Crystal record: Mg2ZnCdHg2Te6 (Pmn21)

Mg2ZnCdHg2Te6 was modelled from MgCdHgTe3 (Imm2; itself made from CdTe by substitution) by making a 2 + 2 superlattice of Cd and Zn (010) planes ({100} on the underlying tetragonal axes).

Method
Structure relaxed by r2SCAN in the program VASP. Also run on that structure: the hybrid PBE0@PBE (GPAW). Relaxed separately: PBEsol (VASP).

Computing times, on virtual CPUs of a shared Intel Xeon server
Method | k-points | One run
r2SCAN (VASP) | 5×2×1 | not given
r2SCAN (GPAW) | 5×2×1 | 56 min on 8 CPUs
PBEsol (VASP) | 5×2×1 | not given
GLLB-SC (GPAW) | 5×2×1 | 2.2 min on 8 CPUs
PBE0@PBE (GPAW) | 3×1×1 | 3 min on 8 CPUs
One run is the wall time to compute the 24-atom cell from scratch, at fixed geometry with those k-points, plus any analysis of its bands, orbitals and charges, which differs between methods.

Spin-orbit coupling is left out of the properties listed below, though the crystal holds Hg and Te.

Structure
data_Mg2ZnCdHg2Te6
_symmetry_space_group_name_H-M 'Pmn21'
_symmetry_Int_Tables_number 31
_cell_length_a 4.571
_cell_length_b 9.194
_cell_length_c 19.225
_cell_angle_alpha 90
_cell_angle_beta 90
_cell_angle_gamma 90
loop_
_atom_site_label
_atom_site_fract_x
_atom_site_fract_y
_atom_site_fract_z
Mg1 0 0.6197 0.663
Mg2 0 0.1304 0.6666
Zn1 0 0.6262 0.001
Cd1 0 0.1218 0.0017
Te1 0 0.3784 0.7497
Te2 0 0.8719 0.7436
Te3 0 0.3863 0.0795
Te4 0 0.8622 0.0828
Te5 0 0.3716 0.4263
Te6 0 0.8779 0.4162
Hg1 0 0.6173 0.3375
Hg2 0 0.1323 0.3322

Properties
Property | r2SCAN | PBE0@PBE | PBEsol
Band gap (eV) | 1.05 | 2.07 | 0.62
Formation energy (eV/atom) | −0.586 | n/a | −0.430
Volume per atom (Å³) | 33.66 | n/a | 32.96
Harmonic-mean electron mass (m_e) | 0.098 | n/a | 0.062

In r2SCAN the gap is direct in this ordered cell; the valence edge is mainly Te p; the conduction edge is mainly Te s and Hg s.

Stability
At 0 K, the machine-learned potential PET-OMAD-S finds no imaginary vibration in a supercell of 48 atoms.